Relaxed structures: CaCO3

One point defect at a time was put into CaCO3: C vacancy (site 2 of 2); O vacancy (site 4 of 6); Ca vacancy (8-fold site). The perfect cell has 40 atoms. Its lattice was held, and the atoms relaxed.

CaCO3 (P-1), relaxed in r2SCAN:
{"group": "P-1", "cell": {"a": 6.212, "b": 6.416, "c": 6.429, "alpha": 94.12, "beta": 105.73, "gamma": 106.43}, "sites": [["C", "2i", 0.0105, 0.2407, 0.7768], ["C", "2i", 0.4794, 0.2692, 0.2649], ["Ca", "2i", 0.0408, 0.2642, 0.3273], ["Ca", "2i", 0.4521, 0.8082, 0.222], ["O", "2i", 0.0433, 0.772, 0.0468], ["O", "2i", 0.0835, 0.6494, 0.3629], ["O", "2i", 0.1423, 0.1372, 0.7228], ["O", "2i", 0.3802, 0.1373, 0.3803], ["O", "2i", 0.389, 0.7957, 0.8329], ["O", "2i", 0.4378, 0.4499, 0.2476]]}

A neutral C vacancy (site 2 of 2) in CaCO3 (P-1), 40-atom cell, relaxed in r2SCAN:
39
Lattice="-4.3797 -6.1665 -0.0163 4.4435 -0.9785 6.1289 -3.6009 5.1516 6.0872" pbc="T T T"
O -1.206 -1.214 1.617
O -2.274 -4.453 1.73
Ca -0.868 1.203 1.992
O -3.014 -5.543 2.337
O -3.242 -1.458 3.704
O -0.423 -4.6 3.933
O -2.322 1.518 3.884
Ca -0.989 -2.311 4.087
O -0.667 0.113 4.346
C -3.806 -2.366 4.449
O -3.234 -3.484 4.576
Ca 1.691 0.474 4.711
C -1.765 0.688 4.713
C 0.106 -5.42 4.784
Ca -4.568 0.418 4.759
O -4.901 -2.058 5.054
O 1.294 -2.049 5.106
O -2.359 0.408 5.796
O -0.506 -5.637 5.876
O -3.032 3.688 6.348
O -1.192 -2.426 6.377
O -4.776 0.101 7.106
O 1.318 0.152 7.111
C -3.649 3.432 7.421
C -1.768 -2.726 7.468
Ca -5.259 -2.264 7.457
Ca 0.928 -2.264 7.451
O -0.337 1.6 7.607
C 0.21 0.471 7.71
O -2.868 -2.187 7.854
Ca -2.613 0.34 8.102
O -1.154 -3.543 8.282
O -3.072 2.701 8.322
O -0.363 -0.465 8.414
O -0.611 3.73 9.906
Ca -2.729 -3.284 10.172
O -2.42 -0.89 10.532
C -1.199 2.801 10.601
O -0.656 1.665 10.702

A neutral C vacancy (site 2 of 2) in CaCO3 (P-1), 40-atom cell, relaxed in PBEsol (doubtful: this method may have relaxed the cell to another structure than the given one):
39
Lattice="-4.5684 -6.2776 0.0795 4.546 -1.0285 6.2913 -3.4537 4.9353 6.0051" pbc="T T T"
O -1.222 -1.071 1.429
Ca -0.788 1.203 1.783
O -2.425 -4.563 1.889
O -3.169 -5.65 2.506
O -3.246 -1.75 3.696
O -2.027 1.408 3.78
O -0.175 -4.699 4.012
Ca -0.963 -2.524 4.365
C -3.767 -2.604 4.54
O -0.613 -0.158 4.492
Ca -4.672 0.143 4.748
C -1.705 0.513 4.654
O -3.102 -3.65 4.835
Ca 1.645 0.339 4.803
C 0.05 -5.544 4.957
O -4.891 -2.311 5.101
O 1.352 -2.212 5.27
O -2.498 0.264 5.631
O -0.798 -5.638 5.922
O -2.734 3.399 6.414
O -1.079 -2.501 6.663
O -4.821 -0.216 7.122
O 1.36 0.025 7.256
C -3.563 3.202 7.37
Ca -5.217 -2.544 7.55
O -0.418 1.379 7.588
C -1.739 -2.891 7.689
Ca 1.043 -2.36 7.669
C 0.229 0.313 7.825
Ca -2.593 0.135 7.929
O -2.879 -2.376 8.002
O -3.262 2.377 8.316
O -1.194 -3.761 8.489
O -0.296 -0.592 8.613
O -0.457 3.431 9.942
Ca -2.688 -3.65 10.473
C -0.967 2.493 10.696
O -2.366 -1.366 10.916
O -0.304 1.421 10.876

A neutral O vacancy (site 4 of 6) in CaCO3 (P-1), 40-atom cell, relaxed in r2SCAN:
39
Lattice="-4.3797 -6.1665 -0.0163 4.4435 -0.9785 6.1289 -3.6009 5.1516 6.0872" pbc="T T T"
O -2.988 -3.777 1.605
C -2.464 -4.94 1.722
O -1.115 -1.127 1.685
Ca -0.773 1.298 1.969
O -3.195 -1.478 3.762
O -0.425 -4.588 3.913
O -2.281 1.538 3.865
Ca -0.951 -2.287 4.101
O -0.62 0.155 4.361
C -3.782 -2.385 4.483
O -3.223 -3.507 4.643
C 0.09 -5.434 4.745
C -1.736 0.719 4.702
Ca -4.554 0.41 4.76
Ca 1.685 0.447 4.772
O -4.902 -2.071 5.046
O 1.324 -2.069 5.094
O -0.552 -5.717 5.803
O -2.348 0.434 5.778
O -1.138 -2.441 6.384
O -2.99 3.715 6.367
O 1.357 0.088 7.129
O -4.924 0.009 7.19
Ca -5.205 -2.393 7.409
C -3.605 3.456 7.446
C -1.773 -2.699 7.451
Ca 1.01 -2.442 7.478
O -0.306 1.526 7.605
C 0.25 0.395 7.724
O -2.878 -2.117 7.767
Ca -2.593 0.298 8.076
O -1.244 -3.517 8.307
O -3.055 2.652 8.303
O -0.329 -0.525 8.437
O -0.643 3.747 9.835
Ca -2.738 -3.278 10.18
O -2.415 -0.872 10.5
C -1.179 2.808 10.564
O -0.583 1.697 10.672

A neutral O vacancy (site 4 of 6) in CaCO3 (P-1), 40-atom cell, relaxed in PBEsol (doubtful: this method may have relaxed the cell to another structure than the given one):
39
Lattice="-4.5684 -6.2776 0.0795 4.546 -1.0285 6.2913 -3.4537 4.9353 6.0051" pbc="T T T"
C -0.066 -1.694 1.456
O -1.138 -0.982 1.526
O -3.23 -3.879 1.602
C -2.617 -4.994 1.804
Ca -5.355 -4.935 1.823
O -3.217 -1.737 3.776
O -1.946 1.417 3.797
O -0.13 -4.674 4.027
Ca -0.937 -2.518 4.424
C -3.749 -2.631 4.563
O -0.577 -0.161 4.562
Ca -4.647 0.131 4.732
C -1.664 0.528 4.683
O -3.096 -3.7 4.811
Ca 1.649 0.288 4.863
O -4.883 -2.36 5.119
O 1.402 -2.194 5.25
O -2.487 0.302 5.642
O -0.799 -5.769 5.84
O -2.67 3.424 6.515
O -0.941 -2.691 6.7
O -4.922 -0.222 7.203
O 1.4 -0.019 7.24
Ca -5.12 -2.611 7.535
C -1.797 -2.879 7.64
O -0.383 1.322 7.578
Ca 1.168 -2.541 7.68
O -2.867 -2.167 7.712
C 0.271 0.251 7.815
Ca -2.554 0.166 7.931
O -3.267 2.368 8.374
O -1.55 -3.764 8.545
O -0.248 -0.646 8.607
O -0.454 3.416 9.854
Ca 1.89 2.581 10.523
C -0.938 2.497 10.651
O -2.335 -1.395 10.84
C -3.382 -0.649 10.918
O -0.255 1.439 10.86

A neutral Ca vacancy (8-fold site) in CaCO3 (P-1), 40-atom cell, spin-polarized, relaxed in r2SCAN:
39
Lattice="-4.3797 -6.1665 -0.0163 4.4435 -0.9785 6.1289 -3.6009 5.1516 6.0872" pbc="T T T"
O -1.198 -1.356 1.606
C -2.314 -4.767 1.703
O -2.754 -3.591 1.735
O -2.854 -5.689 2.385
O -3.209 -1.483 3.805
O -0.462 -4.613 3.895
O -2.279 1.508 3.928
Ca -0.974 -2.305 4.066
C -3.772 -2.413 4.521
O -0.664 0.091 4.501
C 0.098 -5.44 4.734
O -3.176 -3.507 4.697
Ca -4.559 0.345 4.697
Ca 1.684 0.42 4.797
C -1.747 0.701 4.758
O -4.906 -2.126 5.077
O 1.314 -2.145 5.062
O -0.467 -5.688 5.819
O -2.4 0.468 5.832
O -1.179 -2.341 6.361
O -3.002 3.747 6.36
O 1.183 0.021 7.002
O -4.872 0.097 7.079
Ca -5.225 -2.45 7.429
C -3.637 3.403 7.406
C -1.784 -2.597 7.451
Ca 0.951 -2.379 7.493
O -0.358 1.523 7.627
O -2.943 -2.075 7.723
C 0.189 0.377 7.694
Ca -2.577 0.307 8.122
O -1.202 -3.297 8.342
O -3.014 2.636 8.265
O -0.356 -0.506 8.488
O -0.584 3.67 9.89
Ca -2.689 -3.318 10.16
O -2.412 -0.871 10.437
C -1.162 2.737 10.587
O -0.58 1.618 10.709

A neutral Ca vacancy (8-fold site) in CaCO3 (P-1), 40-atom cell, spin-polarized, relaxed in PBEsol (doubtful: this method may have relaxed the cell to another structure than the given one):
39
Lattice="-4.5684 -6.2776 0.0795 4.546 -1.0285 6.2913 -3.4537 4.9353 6.0051" pbc="T T T"
O -1.261 -1.278 1.36
O -2.964 -3.723 1.691
C -2.409 -4.844 1.8
O -2.825 -5.755 2.598
O -3.212 -1.712 3.831
O -2.094 1.379 3.829
O -0.133 -4.671 4.01
Ca -0.946 -2.501 4.364
O -0.633 -0.142 4.539
C -3.732 -2.643 4.589
Ca -4.628 0.089 4.686
C -1.72 0.523 4.688
O -3.058 -3.697 4.812
C 0.047 -5.554 4.939
Ca 1.631 0.268 4.875
O -4.873 -2.404 5.149
O 1.365 -2.285 5.203
O -2.491 0.286 5.691
O -0.811 -5.687 5.852
O -2.705 3.473 6.424
O -1.103 -2.489 6.631
O -4.81 -0.189 7.082
O 1.175 -0.165 7.117
C -3.545 3.191 7.35
Ca -5.169 -2.711 7.556
O -0.457 1.304 7.592
C -1.751 -2.764 7.703
Ca 1.014 -2.539 7.718
C 0.163 0.195 7.786
O -2.94 -2.277 7.897
Ca -2.561 0.129 7.954
O -3.151 2.414 8.317
O -1.188 -3.437 8.625
O -0.349 -0.637 8.66
O -0.403 3.349 9.927
Ca -2.625 -3.688 10.479
C -0.939 2.422 10.675
O -2.357 -1.369 10.895
O -0.27 1.361 10.887
